Relaxed structures: Cu3V2O8

In Cu3V2O8, one V atom in 4 was replaced by Fe or Te. All runs used one cell of 26 atoms, in which the atoms and the lattice relaxed.

Cu3V2O8 (P-1), spin-polarized, relaxed in r2SCAN+rVV10:
{"group": "P-1", "cell": {"a": 5.057, "b": 5.341, "c": 6.474, "alpha": 68.4, "beta": 87.04, "gamma": 69.01}, "sites": [["Cu", "1a", 0, 0, 0], ["Cu", "2i", 0.2635, 0.1858, 0.3318], ["O", "2i", 0.1399, 0.6805, 0.6443], ["O", "2i", 0.2261, 0.2007, 0.0337], ["O", "2i", 0.3093, 0.6374, 0.1704], ["O", "2i", 0.3762, 0.1394, 0.625], ["V", "2i", 0.3675, 0.3475, 0.7827]]}

Fe substituting for V in Cu3V2O8 (P-1), 1 in 4, spin-polarized, relaxed in r2SCAN:
26
Lattice="-3.1231 5.0114 -0.0784 -1.7473 -2.62 6.0272 5.2683 2.385 6.0431" pbc="T T T"
O -2.214 3.594 0.967
O 0.017 2.499 2.088
O -2.754 2.199 3.675
O 2.219 2.196 3.83
O 0.179 -0.089 3.924
Cu -1.555 0.703 3.986
Cu 0.303 5.63 4.025
V -2.39 3.595 4.673
Fe 2.69 3.639 4.677
O -0.71 3.795 4.967
O -1.361 1.336 5.789
O 0.611 6.257 5.793
Cu 0.235 2.369 5.964
Cu 5.244 2.373 6.048
O 1.806 3.419 6.137
O -0.217 -1.547 6.234
O 1.098 0.978 7.058
V 2.788 1.143 7.343
V -2.289 1.2 7.29
Cu 2.04 4.164 7.898
Cu 0.088 -0.807 8.015
O 0.217 4.814 8.077
O -1.933 2.615 8.27
O 3.169 2.574 8.276
O 0.374 2.346 9.952
O 2.585 1.096 10.989

Fe substituting for V in Cu3V2O8 (P-1), 1 in 4, spin-polarized, relaxed in r2SCAN+rVV10:
26
Lattice="-3.1151 4.9672 -0.0799 -1.6844 -2.5636 5.9487 5.2894 2.3838 6.0472" pbc="T T T"
O -2.218 3.563 0.972
O -0.006 2.459 2.123
O -2.727 2.197 3.644
O 2.222 2.185 3.846
O 0.246 -0.044 3.856
Cu -1.502 0.712 3.929
Cu 0.341 5.596 4.008
V -2.331 3.599 4.619
Fe 2.727 3.639 4.662
O -0.651 3.792 4.92
O -1.3 1.335 5.73
O 0.656 6.206 5.773
Cu 0.284 2.374 5.923
Cu 5.266 2.377 6.053
O 1.841 3.428 6.122
O -0.167 -1.48 6.178
O 1.132 0.993 7.029
V -2.229 1.213 7.226
V 2.824 1.148 7.319
Cu 2.078 4.16 7.879
Cu 0.14 -0.759 7.958
O 0.243 4.777 8.067
O -1.849 2.633 8.183
O 3.228 2.583 8.234
O 0.483 2.393 9.837
O 2.683 1.147 10.908

Te substituting for V in Cu3V2O8 (P-1), 1 in 4, spin-polarized, relaxed in r2SCAN:
26
Lattice="-3.1872 5.0559 -0.0493 -1.8239 -2.6329 6.1137 5.3598 2.4316 6.1067" pbc="T T T"
O -2.229 3.535 0.858
O -0.004 2.444 2.047
O 2.292 2.208 3.758
O -2.736 2.282 3.757
O 0.171 -0.052 4.025
Cu -1.553 0.757 4.068
Cu 0.187 5.574 4.15
V -2.435 3.663 4.77
Te 2.78 3.707 4.758
O -0.739 3.865 5.085
O -1.402 1.365 5.916
O 3.719 1.437 5.906
Cu 0.15 2.422 6.124
O -3.393 3.419 6.224
O 1.721 3.529 6.305
O 1.128 1.04 7.138
V -2.389 1.156 7.37
V 2.805 1.247 7.429
Cu -0.065 -0.951 8.069
Cu 1.963 4.195 8.14
O 0.205 4.968 8.173
O -2.148 2.52 8.45
O 3.155 2.644 8.427
O 0.348 2.567 10.023
O 2.771 1.226 11.203
Cu 0.404 4.769 12.135

Te substituting for V in Cu3V2O8 (P-1), 1 in 4, spin-polarized, relaxed in PBEsol (doubtful):
26
Lattice="-3.2002 4.9263 0.05 -1.8998 -2.4879 6.1695 5.3319 2.4583 6.1567" pbc="T T T"
O -2.297 3.412 0.972
O 0.009 2.363 2.04
O 2.329 2.172 3.722
O -2.79 2.285 3.835
O 0.115 0.032 4.133
Cu -1.674 0.705 4.201
Cu 0.169 5.441 4.267
V -2.473 3.608 4.92
Te 2.778 3.568 4.908
O -0.757 3.856 5.223
O 3.612 1.634 5.931
O -1.507 1.448 6.002
Cu -5.042 2.376 6.189
Cu 0.062 2.436 6.245
O -3.429 3.364 6.391
O 1.653 3.453 6.483
O 0.987 1.037 7.236
V -2.497 1.227 7.485
V 2.686 1.37 7.494
Cu -0.021 -0.683 8.043
Cu 1.985 4.335 8.209
O 0.151 4.965 8.243
O -2.235 2.543 8.6
O 3.048 2.688 8.57
O 0.216 2.6 10.285
O 2.721 1.412 11.296

Te substituting for V in Cu3V2O8 (P-1), 1 in 4, spin-polarized, relaxed in r2SCAN+rVV10:
26
Lattice="-3.1828 5.0034 -0.0467 -1.758 -2.5632 6.0343 5.3769 2.4249 6.1151" pbc="T T T"
O -2.244 3.489 0.88
O -0.026 2.395 2.08
O -2.704 2.281 3.721
O 2.299 2.213 3.762
O 0.238 0 3.959
Cu -1.498 0.775 4.007
Cu 0.222 5.541 4.131
V -2.377 3.664 4.718
Te 2.811 3.709 4.754
O -0.682 3.853 5.047
O -1.352 1.364 5.855
O 3.746 1.427 5.889
Cu 0.19 2.417 6.094
O -3.334 3.436 6.17
O 1.752 3.517 6.299
O 1.145 1.033 7.121
V -2.334 1.174 7.312
V 2.829 1.244 7.406
Cu 0.024 -0.855 7.991
Cu 1.998 4.185 8.123
O 0.219 4.917 8.165
O -2.056 2.548 8.366
O 3.207 2.639 8.391
O 0.457 2.643 9.935
O 2.868 1.288 11.134
Cu 0.487 4.782 12.076
